Crystal record: Mn5Ir (P4/mmm)

Mn5Ir was derived from Fe5Ir (P4/mmm) by replacing Fe by Mn.

We optimised the atoms and lattice with plane-wave PBEsol in VASP, keeping the symmetry.

Computing times, on virtual CPUs of a shared Intel Xeon server
Method | k-points | One run
PBEsol (VASP) | 13×13×4 | not given
RPA@PBEsol (VASP) | n/a | not given
PBEsol+DMFT (w2dynamics) | 18×18×6 | 12 min on 8 CPUs
One run is the wall time to compute the 6-atom cell from scratch, at fixed geometry with those k-points, plus any analysis of its bands, orbitals and charges, which differs between methods. The RPA's time for a cell covers about twenty starts of its program, on the primitive cell and several k-meshes, which count as one run. DMFT's k-points and times are for primitive cells, which can have fewer atoms, and one run covers its bands and all the iterations of its loop.

A machine-learned potential finds that this structure, once disturbed, distorts and gains at least 100 meV per atom. The spins were started parallel, and another order may lie lower.

Property | PBEsol

Dynamical mean-field theory (PBEsol+DMFT in w2dynamics; U = 6 eV and J = 0.76 eV on Mn d) describes the paramagnet at 600 K. Such results depend on U and J. The paramagnet is a bad metal, in which d electrons of Mn scatter too strongly to form quasiparticles, so it has no mass enhancement. It has unscreened d moments of up to 2.3 μB.

In PBEsol it is unstable against its elements. The RPA's numerical error is about 5 meV per atom in a crystal with a clear gap and 15 in one without (40 in a magnetic metal), or at times three times that, so it doesn't resolve smaller differences. Its formation energies count from magnetic elements whose own energies can be 0.1 to 0.2 eV per atom off. In RPA@PBEsol (VASP), at the PBEsol geometry and so with some strain energy, this crystal's formation energy from the elements is 0.023 eV/atom. The formation energy's elemental references include antiferromagnetic fcc Mn.

The crystal is tetragonal (P4/mmm). Its primitive cell in JSON:
{"lattice_angstrom": [[2.9373, 0.0, 0.0], [0.0, 2.9373, 0.0], [0.0, 0.0, 8.1614]], "species": ["Mn", "Mn", "Mn", "Mn", "Mn", "Ir"], "fractional": [[0.0, 0.0, 0.0], [0.0, 0.0, 0.3088], [0.0, 0.0, 0.6912], [0.5, 0.5, 0.1608], [0.5, 0.5, 0.8392], [0.5, 0.5, 0.5]]}